Relaxed structures: NaBiF2Cl2

In NaBiF2Cl2, every Cl atom was replaced by Br or I. Each began in the structure of NaBiF2Cl2, and the atoms and the lattice relaxed within its symmetry.

NaBiF2Br2 (P4mm), held on the lattice of NaBiF2Cl2, relaxed in PBE (Quantum ESPRESSO):
{"group": "P4mm", "cell": {"a": 4.029, "c": 6.796}, "sites": [["Bi", "1a", 0, 0, 0.1902], ["Br", "1a", 0, 0, 0.6345], ["Br", "1b", 0.5, 0.5, 0.3597], ["F", "2c", 0, 0.5, 0.0058], ["Na", "1b", 0.5, 0.5, 0.8041]]}
